Relaxed structures: Zr8Cu2AsP

Hydrostatic pressure was applied to Zr8Cu2AsP. The atoms and the lattice relaxed at each pressure.

Zr8Cu2AsP (P4/m), relaxed in r2SCAN (VASP):
{"group": "P4/m", "cell": {"a": 6.522, "c": 10.836}, "sites": [["As", "2h", 0.5, 0.5, 0.1267], ["Cu", "2g", 0, 0, 0.1278], ["Cu", "2g", 0, 0, 0.3776], ["P", "2h", 0.5, 0.5, 0.3771], ["Zr", "4j", 0.1527, 0.6587, 0], ["Zr", "4k", 0.1606, 0.6526, 0.5], ["Zr", "8l", 0.1566, 0.3445, 0.2532]]}

Zr8Cu2AsP (P4/m), relaxed in PBEsol (VASP):
{"group": "P4/m", "cell": {"a": 6.46, "c": 10.701}, "sites": [["As", "2h", 0.5, 0.5, 0.127], ["Cu", "2g", 0, 0, 0.1278], ["Cu", "2g", 0, 0, 0.3775], ["P", "2h", 0.5, 0.5, 0.3775], ["Zr", "4j", 0.1529, 0.6584, 0], ["Zr", "4k", 0.1609, 0.6524, 0.5], ["Zr", "8l", 0.157, 0.3447, 0.2534]]}

Zr8Cu2AsP (P4/m), at 5 GPa, relaxed in r2SCAN (VASP):
{"group": "P4/m", "cell": {"a": 6.443, "c": 10.691}, "sites": [["As", "2h", 0.5, 0.5, 0.127], ["Cu", "2g", 0, 0, 0.1277], ["Cu", "2g", 0, 0, 0.3775], ["P", "2h", 0.5, 0.5, 0.3775], ["Zr", "4j", 0.1522, 0.658, 0], ["Zr", "4k", 0.1596, 0.6525, 0.5], ["Zr", "8l", 0.1559, 0.3449, 0.2531]]}

Zr8Cu2AsP (P4/m), at 5 GPa, relaxed in PBEsol (VASP):
{"group": "P4/m", "cell": {"a": 6.384, "c": 10.564}, "sites": [["As", "2h", 0.5, 0.5, 0.127], ["Cu", "2g", 0, 0, 0.1277], ["Cu", "2g", 0, 0, 0.3774], ["P", "2h", 0.5, 0.5, 0.3776], ["Zr", "4j", 0.1523, 0.6577, 0], ["Zr", "4k", 0.1602, 0.6524, 0.5], ["Zr", "8l", 0.1563, 0.3451, 0.2533]]}

Zr8Cu2AsP (P4/m), at 10 GPa, relaxed in r2SCAN (VASP):
{"group": "P4/m", "cell": {"a": 6.374, "c": 10.57}, "sites": [["As", "2h", 0.5, 0.5, 0.127], ["Cu", "2g", 0, 0, 0.1276], ["Cu", "2g", 0, 0, 0.3773], ["P", "2h", 0.5, 0.5, 0.3777], ["Zr", "4j", 0.1517, 0.6573, 0], ["Zr", "4k", 0.1589, 0.6523, 0.5], ["Zr", "8l", 0.1553, 0.3453, 0.2531]]}

Zr8Cu2AsP (P4/m), at 10 GPa, relaxed in PBEsol (VASP):
{"group": "P4/m", "cell": {"a": 6.319, "c": 10.445}, "sites": [["As", "2h", 0.5, 0.5, 0.1271], ["Cu", "2g", 0, 0, 0.1276], ["Cu", "2g", 0, 0, 0.3773], ["P", "2h", 0.5, 0.5, 0.3777], ["Zr", "4j", 0.1518, 0.6571, 0], ["Zr", "4k", 0.1595, 0.6523, 0.5], ["Zr", "8l", 0.1557, 0.3455, 0.2533]]}

Zr8Cu2AsP (P4/m), at 20 GPa, relaxed in r2SCAN (VASP):
{"group": "P4/m", "cell": {"a": 6.258, "c": 10.37}, "sites": [["As", "2h", 0.5, 0.5, 0.1272], ["Cu", "2g", 0, 0, 0.1274], ["Cu", "2g", 0, 0, 0.3771], ["P", "2h", 0.5, 0.5, 0.3779], ["Zr", "4j", 0.1508, 0.6562, 0], ["Zr", "4k", 0.1579, 0.652, 0.5], ["Zr", "8l", 0.1544, 0.3461, 0.2531]]}

Zr8Cu2AsP (P4/m), at 20 GPa, relaxed in PBEsol (VASP):
{"group": "P4/m", "cell": {"a": 6.209, "c": 10.243}, "sites": [["As", "2h", 0.5, 0.5, 0.1273], ["Cu", "2g", 0, 0, 0.1274], ["Cu", "2g", 0, 0, 0.3771], ["P", "2h", 0.5, 0.5, 0.378], ["Zr", "4j", 0.1509, 0.6559, 0], ["Zr", "4k", 0.1582, 0.6519, 0.5], ["Zr", "8l", 0.1546, 0.3462, 0.2532]]}
